Relaxed structures: Sr4Zr3O10

A uniaxial stress strained Sr4Zr3O10 along [100]. Positive strain is tensile. Indices refer to the conventional cell of the ordered crystal (I4/mmm). The atoms and the rest of the lattice relaxed, so that the only stress is the imposed one.

Sr4Zr3O10 (I4/mmm), unstable to distortion according to a learned potential, relaxed in PBEsol (VASP):
{"group": "I4/mmm", "cell": {"a": 4.129, "c": 29.099}, "sites": [["O", "4c", 0, 0.5, 0], ["O", "4e", 0, 0, 0.071], ["O", "4e", 0, 0, 0.2141], ["O", "8g", 0, 0.5, 0.1414], ["Sr", "4e", 0, 0, 0.296], ["Sr", "4e", 0, 0, 0.4302], ["Zr", "2a", 0, 0, 0], ["Zr", "4e", 0, 0, 0.143]]}

Sr4Zr3O10 (I4/mmm), +1% uniaxial strain along [100], relaxed in HSE06 (VASP):
{"group": "Immm", "cell": {"a": 4.13, "b": 4.177, "c": 29.136}, "sites": [["O", "2b", 0, 0.5, 0.5], ["O", "2d", 0, 0.5, 0], ["O", "4i", 0, 0, 0.0709], ["O", "4i", 0, 0, 0.2136], ["O", "4j", 0, 0.5, 0.1414], ["O", "4j", 0, 0.5, 0.3586], ["Sr", "4i", 0, 0, 0.2959], ["Sr", "4i", 0, 0, 0.4303], ["Zr", "2a", 0, 0, 0], ["Zr", "4i", 0, 0, 0.1428]]}

Sr4Zr3O10 (I4/mmm), +1% uniaxial strain along [100], relaxed in PBEsol (VASP):
{"group": "Immm", "cell": {"a": 4.123, "b": 4.17, "c": 29.033}, "sites": [["O", "2b", 0, 0.5, 0.5], ["O", "2d", 0, 0.5, 0], ["O", "4i", 0, 0, 0.0711], ["O", "4i", 0, 0, 0.2141], ["O", "4j", 0, 0.5, 0.1415], ["O", "4j", 0, 0.5, 0.3585], ["Sr", "4i", 0, 0, 0.2962], ["Sr", "4i", 0, 0, 0.4302], ["Zr", "2a", 0, 0, 0], ["Zr", "4i", 0, 0, 0.1431]]}

Sr4Zr3O10 (I4/mmm), +1% uniaxial strain along [100], relaxed in r2SCAN (VASP):
{"group": "Immm", "cell": {"a": 4.139, "b": 4.187, "c": 29.207}, "sites": [["O", "2b", 0, 0.5, 0.5], ["O", "2d", 0, 0.5, 0], ["O", "4i", 0, 0, 0.0709], ["O", "4i", 0, 0, 0.2137], ["O", "4j", 0, 0.5, 0.1413], ["O", "4j", 0, 0.5, 0.3587], ["Sr", "4i", 0, 0, 0.296], ["Sr", "4i", 0, 0, 0.4303], ["Zr", "2a", 0, 0, 0], ["Zr", "4i", 0, 0, 0.1428]]}

Sr4Zr3O10 (I4/mmm), +2% uniaxial strain along [100], relaxed in HSE06 (VASP):
{"group": "Immm", "cell": {"a": 4.123, "b": 4.219, "c": 29.068}, "sites": [["O", "2b", 0, 0.5, 0.5], ["O", "2d", 0, 0.5, 0], ["O", "4i", 0, 0, 0.071], ["O", "4i", 0, 0, 0.2137], ["O", "4j", 0, 0.5, 0.1415], ["O", "4j", 0, 0.5, 0.3585], ["Sr", "4i", 0, 0, 0.296], ["Sr", "4i", 0, 0, 0.4303], ["Zr", "2a", 0, 0, 0], ["Zr", "4i", 0, 0, 0.1429]]}

Sr4Zr3O10 (I4/mmm), +2% uniaxial strain along [100], relaxed in PBEsol (VASP):
{"group": "Immm", "cell": {"a": 4.117, "b": 4.212, "c": 28.968}, "sites": [["O", "2b", 0, 0.5, 0.5], ["O", "2d", 0, 0.5, 0], ["O", "4i", 0, 0, 0.0711], ["O", "4i", 0, 0, 0.2142], ["O", "4j", 0, 0.5, 0.1416], ["O", "4j", 0, 0.5, 0.3584], ["Sr", "4i", 0, 0, 0.2964], ["Sr", "4i", 0, 0, 0.4303], ["Zr", "2a", 0, 0, 0], ["Zr", "4i", 0, 0, 0.1432]]}

Sr4Zr3O10 (I4/mmm), +2% uniaxial strain along [100], relaxed in r2SCAN (VASP):
{"group": "Immm", "cell": {"a": 4.133, "b": 4.228, "c": 29.141}, "sites": [["O", "2b", 0, 0.5, 0.5], ["O", "2d", 0, 0.5, 0], ["O", "4i", 0, 0, 0.071], ["O", "4i", 0, 0, 0.2138], ["O", "4j", 0, 0.5, 0.1414], ["O", "4j", 0, 0.5, 0.3586], ["Sr", "4i", 0, 0, 0.2962], ["Sr", "4i", 0, 0, 0.4303], ["Zr", "2a", 0, 0, 0], ["Zr", "4i", 0, 0, 0.1429]]}

Sr4Zr3O10 (I4/mmm), +3% uniaxial strain along [100], relaxed in HSE06 (VASP):
{"group": "Immm", "cell": {"a": 4.118, "b": 4.26, "c": 29.002}, "sites": [["O", "2b", 0, 0.5, 0.5], ["O", "2d", 0, 0.5, 0], ["O", "4i", 0, 0, 0.071], ["O", "4i", 0, 0, 0.2138], ["O", "4j", 0, 0.5, 0.1415], ["O", "4j", 0, 0.5, 0.3584], ["Sr", "4i", 0, 0, 0.2962], ["Sr", "4i", 0, 0, 0.4303], ["Zr", "2a", 0, 0, 0], ["Zr", "4i", 0, 0, 0.143]]}

Sr4Zr3O10 (I4/mmm), +3% uniaxial strain along [100], relaxed in PBEsol (VASP):
{"group": "Immm", "cell": {"a": 4.112, "b": 4.253, "c": 28.904}, "sites": [["O", "2b", 0, 0.5, 0.5], ["O", "2d", 0, 0.5, 0], ["O", "4i", 0, 0, 0.0711], ["O", "4i", 0, 0, 0.2143], ["O", "4j", 0, 0.5, 0.1416], ["O", "4j", 0, 0.5, 0.3583], ["Sr", "4i", 0, 0, 0.2965], ["Sr", "4i", 0, 0, 0.4303], ["Zr", "2a", 0, 0, 0], ["Zr", "4i", 0, 0, 0.1433]]}

Sr4Zr3O10 (I4/mmm), +3% uniaxial strain along [100], relaxed in r2SCAN (VASP):
{"group": "Immm", "cell": {"a": 4.127, "b": 4.27, "c": 29.076}, "sites": [["O", "2b", 0, 0.5, 0.5], ["O", "2d", 0, 0.5, 0], ["O", "4i", 0, 0, 0.071], ["O", "4i", 0, 0, 0.2139], ["O", "4j", 0, 0.5, 0.1414], ["O", "4j", 0, 0.5, 0.3585], ["Sr", "4i", 0, 0, 0.2964], ["Sr", "4i", 0, 0, 0.4303], ["Zr", "2a", 0, 0, 0], ["Zr", "4i", 0, 0, 0.143]]}

Sr4Zr3O10 (I4/mmm), +3% uniaxial strain along [100], other dimensions held, relaxed in HSE06 (VASP):
{"group": "Immm", "cell": {"a": 4.136, "b": 4.26, "c": 29.205}, "sites": [["O", "2b", 0, 0.5, 0.5], ["O", "2d", 0, 0.5, 0], ["O", "4i", 0, 0, 0.0709], ["O", "4i", 0, 0, 0.2134], ["O", "4j", 0, 0.5, 0.1415], ["O", "4j", 0, 0.5, 0.3585], ["Sr", "4i", 0, 0, 0.2961], ["Sr", "4i", 0, 0, 0.4304], ["Zr", "2a", 0, 0, 0], ["Zr", "4i", 0, 0, 0.1429]]}

Sr4Zr3O10 (I4/mmm), +3% uniaxial strain along [100], other dimensions held, relaxed in PBEsol (VASP):
{"group": "Immm", "cell": {"a": 4.129, "b": 4.253, "c": 29.099}, "sites": [["O", "2b", 0, 0.5, 0.5], ["O", "2d", 0, 0.5, 0], ["O", "4i", 0, 0, 0.071], ["O", "4i", 0, 0, 0.214], ["O", "4j", 0, 0.5, 0.1416], ["O", "4j", 0, 0.5, 0.3583], ["Sr", "4i", 0, 0, 0.2964], ["Sr", "4i", 0, 0, 0.4304], ["Zr", "2a", 0, 0, 0], ["Zr", "4i", 0, 0, 0.1432]]}

Sr4Zr3O10 (I4/mmm), +3% uniaxial strain along [100], other dimensions held, relaxed in r2SCAN (VASP):
{"group": "Immm", "cell": {"a": 4.145, "b": 4.27, "c": 29.275}, "sites": [["O", "2b", 0, 0.5, 0.5], ["O", "2d", 0, 0.5, 0], ["O", "4i", 0, 0, 0.0709], ["O", "4i", 0, 0, 0.2135], ["O", "4j", 0, 0.5, 0.1414], ["O", "4j", 0, 0.5, 0.3586], ["Sr", "4i", 0, 0, 0.2962], ["Sr", "4i", 0, 0, 0.4304], ["Zr", "2a", 0, 0, 0], ["Zr", "4i", 0, 0, 0.1428]]}
